Relaxed structures: SrPbZr2O6

In SrPbZr2O6, every Sr atom was replaced by Ca or Ba. Each began in the structure of SrPbZr2O6, and the atoms and the lattice relaxed within its symmetry.

SrPbZr2O6 (I-42m), unstable to distortion according to a learned potential, relaxed in r2SCAN:
{"group": "I-42m", "cell": {"a": 5.788, "c": 8.376}, "sites": [["O", "4c", 0, 0.5, 0], ["O", "8i", 0.1936, 0.1936, 0.2473], ["Pb", "2b", 0, 0, 0.5], ["Sr", "2a", 0, 0, 0], ["Zr", "4d", 0, 0.5, 0.25]]}

BaPbZr2O6 (I-42m), unstable to distortion according to a learned potential, relaxed in r2SCAN:
{"group": "I-42m", "cell": {"a": 5.87, "c": 8.413}, "sites": [["Ba", "2a", 0, 0, 0], ["O", "4c", 0, 0.5, 0], ["O", "8i", 0.2095, 0.2095, 0.2589], ["Pb", "2b", 0, 0, 0.5], ["Zr", "4d", 0, 0.5, 0.25]]}

BaPbZr2O6 (I-42m), unstable to distortion according to a learned potential, relaxed in PBEsol:
{"group": "I-42m", "cell": {"a": 5.832, "c": 8.378}, "sites": [["Ba", "2a", 0, 0, 0], ["O", "4c", 0, 0.5, 0], ["O", "8i", 0.2063, 0.2063, 0.2585], ["Pb", "2b", 0, 0, 0.5], ["Zr", "4d", 0, 0.5, 0.25]]}

CaPbZr2O6 (I-42m), held on the lattice of SrPbZr2O6, relaxed in r2SCAN:
{"group": "I-42m", "cell": {"a": 5.788, "c": 8.376}, "sites": [["Ca", "2a", 0, 0, 0], ["O", "4c", 0, 0.5, 0], ["O", "8i", 0.1854, 0.1854, 0.235], ["Pb", "2b", 0, 0, 0.5], ["Zr", "4d", 0, 0.5, 0.25]]}

CaPbZr2O6 (I-42m), held on the lattice of SrPbZr2O6, relaxed in PBEsol:
{"group": "I-42m", "cell": {"a": 5.753, "c": 8.347}, "sites": [["Ca", "2a", 0, 0, 0], ["O", "4c", 0, 0.5, 0], ["O", "8i", 0.184, 0.184, 0.2338], ["Pb", "2b", 0, 0, 0.5], ["Zr", "4d", 0, 0.5, 0.25]]}
